Relaxed structures: PdPb2Sn2

Films of PdPb2Sn2 with (100) faces were cut to different thicknesses. Each has the bulk's composition, and bare surfaces. Indices refer to the conventional cell of the ordered crystal (P2/c). The in-plane lattice was held at the bulk's, and all atoms relaxed.

The (100) surface of PdPb2Sn2 (P2/c), 6.0 Å film, relaxed in PBE (Quantum ESPRESSO):
10
Lattice="6.6588 0 0 0 6.691 0 0 0 16.0045" pbc="T T F"
Pb 6.105 2.462 6.514
Pb 0.554 5.808 6.514
Sn 2.765 1.366 6.645
Sn 3.894 4.712 6.645
Pd 4.938 0.248 8.002
Pd 1.72 3.593 8.002
Sn 3.894 2.475 9.36
Sn 2.765 5.821 9.36
Pb 0.554 1.379 9.491
Pb 6.105 4.725 9.491

The (100) surface of PdPb2Sn2 (P2/c), 12.0 Å film, relaxed in PBE (Quantum ESPRESSO):
20
Lattice="6.6588 0 0 0 6.691 0 0 0 22.0236" pbc="T T F"
Pb 6.124 2.478 6.488
Pb 0.535 5.824 6.488
Sn 2.814 1.444 6.644
Sn 3.845 4.789 6.644
Pd 4.912 0.278 8.094
Pd 1.747 3.623 8.094
Pb 0.567 1.33 9.476
Sn 3.858 2.46 9.489
Pb 6.091 4.675 9.476
Sn 2.801 5.805 9.489
Sn 3.858 1.634 12.535
Pb 0.567 2.764 12.548
Sn 2.801 4.979 12.535
Pb 6.091 6.109 12.548
Pd 1.747 0.47 13.929
Pd 4.912 3.816 13.929
Sn 2.814 2.65 15.379
Sn 3.845 5.995 15.379
Pb 6.124 1.615 15.535
Pb 0.535 4.961 15.535

The (100) surface of PdPb2Sn2 (P2/c), 18.1 Å film, relaxed in PBE (Quantum ESPRESSO):
30
Lattice="6.6588 0 0 0 6.691 0 0 0 28.0426" pbc="T T F"
Pb 6.133 2.431 6.493
Pb 0.526 5.776 6.493
Sn 2.795 1.415 6.657
Sn 3.864 4.761 6.657
Pd 4.912 0.255 8.094
Pd 1.747 3.601 8.094
Pb 0.562 1.309 9.494
Sn 3.85 2.43 9.494
Pb 6.097 4.655 9.494
Sn 2.809 5.776 9.494
Sn 3.83 1.702 12.539
Pb 0.553 2.77 12.525
Sn 2.829 5.048 12.539
Pb 6.106 6.115 12.525
Pd 1.778 0.5 14.021
Pd 4.88 3.846 14.021
Pb 6.106 1.576 15.517
Sn 2.829 2.643 15.503
Pb 0.553 4.922 15.517
Sn 3.83 5.989 15.503
Sn 2.809 1.915 18.549
Pb 6.097 3.036 18.548
Sn 3.85 5.261 18.549
Pb 0.562 6.382 18.548
Pd 4.912 0.745 19.949
Pd 1.747 4.09 19.949
Sn 3.864 2.93 21.386
Sn 2.795 6.276 21.386
Pb 0.526 1.915 21.55
Pb 6.133 5.26 21.55
